Relaxed structures: Ni2In

In Ni2In, every Ni atom was replaced by Cu, Ag or Au. Each began in the structure of Ni2In, and the atoms and the lattice relaxed within its symmetry.

Ni2In (P63/mmc), unstable to distortion according to a learned potential, relaxed in PBE (Quantum ESPRESSO):
{"group": "P6_3/mmc", "cell": {"a": 4.314, "c": 5.254}, "sites": [["In", "2d", "1/3", "2/3", 0.75], ["Ni", "2a", 0, 0, 0], ["Ni", "2c", "1/3", "2/3", 0.25]]}

Ni2In (P63/mmc), unstable to distortion according to a learned potential, relaxed in revPBE (SIESTA):
{"group": "P6_3/mmc", "cell": {"a": 4.379, "c": 5.333}, "sites": [["In", "2d", "1/3", "2/3", 0.75], ["Ni", "2a", 0, 0, 0], ["Ni", "2c", "1/3", "2/3", 0.25]]}

Cu2In (P63/mmc), unstable to distortion according to a learned potential, relaxed in PBE (Quantum ESPRESSO) (doubtful):
{"group": "P6_3/mmc", "cell": {"a": 4.46, "c": 5.353}, "sites": [["Cu", "2a", 0, 0, 0], ["Cu", "2c", "1/3", "2/3", 0.25], ["In", "2d", "1/3", "2/3", 0.75]]}

Cu2In (P63/mmc), unstable to distortion according to a learned potential, relaxed in revPBE (SIESTA):
{"group": "P6_3/mmc", "cell": {"a": 4.535, "c": 5.465}, "sites": [["Cu", "2a", 0, 0, 0], ["Cu", "2c", "1/3", "2/3", 0.25], ["In", "2d", "1/3", "2/3", 0.75]]}

Ag2In (P63/mmc), unstable to distortion according to a learned potential, relaxed in revPBE (SIESTA):
{"group": "P6_3/mmc", "cell": {"a": 4.908, "c": 5.952}, "sites": [["Ag", "2a", 0, 0, 0], ["Ag", "2c", "1/3", "2/3", 0.25], ["In", "2d", "1/3", "2/3", 0.75]]}

Au2In (P63/mmc), unstable to distortion according to a learned potential, relaxed in PBE (Quantum ESPRESSO):
{"group": "P6_3/mmc", "cell": {"a": 4.843, "c": 5.798}, "sites": [["Au", "2a", 0, 0, 0], ["Au", "2c", "1/3", "2/3", 0.25], ["In", "2d", "1/3", "2/3", 0.75]]}

Au2In (P63/mmc), unstable to distortion according to a learned potential, relaxed in revPBE (SIESTA):
{"group": "P6_3/mmc", "cell": {"a": 4.908, "c": 5.879}, "sites": [["Au", "2a", 0, 0, 0], ["Au", "2c", "1/3", "2/3", 0.25], ["In", "2d", "1/3", "2/3", 0.75]]}

Cu2In (P63/mmc), held on the lattice of Ni2In, relaxed in PBE (Quantum ESPRESSO):
{"group": "P6_3/mmc", "cell": {"a": 4.313, "c": 5.252}, "sites": [["Cu", "2a", 0, 0, 0], ["Cu", "2c", "1/3", "2/3", 0.25], ["In", "2d", "1/3", "2/3", 0.75]]}

Cu2In (P63/mmc), held on the lattice of Ni2In, relaxed in revPBE (SIESTA):
{"group": "P6_3/mmc", "cell": {"a": 4.379, "c": 5.333}, "sites": [["Cu", "2a", 0, 0, 0], ["Cu", "2c", "1/3", "2/3", 0.25], ["In", "2d", "1/3", "2/3", 0.75]]}
